Ta3Nb2Te4 (Cm)

This crystal was built from Nb5Te4 (I4/m) by replacing 60% of the Nb by Ta in an ordered pattern.

Method
Structure relaxed by PBEsol in our DFT code. Relaxed separately: the hybrid HSE06 (our DFT code), the machine-learned potential MACE-MPA-0 and r2SCAN (our DFT code).

Computing times, on virtual CPUs of a shared AMD EPYC server
Method | k-points | One run
PBEsol (our DFT code) | 9×9×9 | 2 min on 2 CPUs
MS1 (VASP) | 9×9×9 | not given
r2SCAN (our DFT code) | 9×9×9 | 2.4 min on 2 CPUs
HSE06 (our DFT code) | 9×9×9 | 2.1 min on 16 CPUs
HSE12s (our DFT code) | 9×9×9 | 2.1 min on 16 CPUs
MACE-MPA-0 | n/a | under 1 s on 1 CPU
One run is the wall time to compute the 9-atom cell from scratch, at fixed geometry with those k-points, plus any analysis of its bands, orbitals and charges, which differs between methods.

HSE06 tends to make a metal's bands too wide and its moments too large, so a GGA is often nearer to measurement. The density of states is a broadened average over interpolated bands, and can be 20% or more from the value at the Fermi level itself. A review of the runs doubts the volume per atom, density of states, bulk modulus, shear modulus and formation energy from r2SCAN (our DFT code), as this method may have relaxed the cell to another structure than the given one.

Structure
The crystal is monoclinic (Cm). Its primitive cell in POSCAR format:
Ta3Nb2Te4
1.0
0 0 -3.6418
5.1029 -5.0865 -1.8209
-5.1288 -5.1121 1.8209
Nb Ta Te
2 3 4
Direct
0.9999 0 0.9999
0.6225 0.0654 0.3104
0.3795 0.9351 0.6941
0.6853 0.6925 0.0631
0.3138 0.3077 0.9353
0.7107 0.2314 0.6527
0.2891 0.769 0.3472
0.941 0.3478 0.2298
0.0583 0.6509 0.7675

Properties
Property | PBEsol | HSE06 | MACE-MPA-0 | r2SCAN
Formation energy (eV/atom) | −0.265 | −0.349 | −0.250 | −0.303
Volume per atom (Å³) | 21.11 | 21.39 | 21.56 | 23.73
Bulk modulus (GPa) | 103 | n/a | n/a | 59
Density of states within 0.4 eV of E_F (states/eV per atom) | 0.60 | 0.43 | n/a | 0.43
Shear modulus (GPa) | 44 | n/a | n/a | 32
Debye temperature from elasticity (K) | 242 | n/a | n/a | 210

It has no band gap in PBEsol, and the states at the Fermi level are mainly Ta d and Nb d. It has none in HSE06 or HSE12s either.

Stability
At 0 K, PBEsol finds no imaginary vibration at the zone centre, though MACE-MPA-0 finds almost no stiffness against one strain.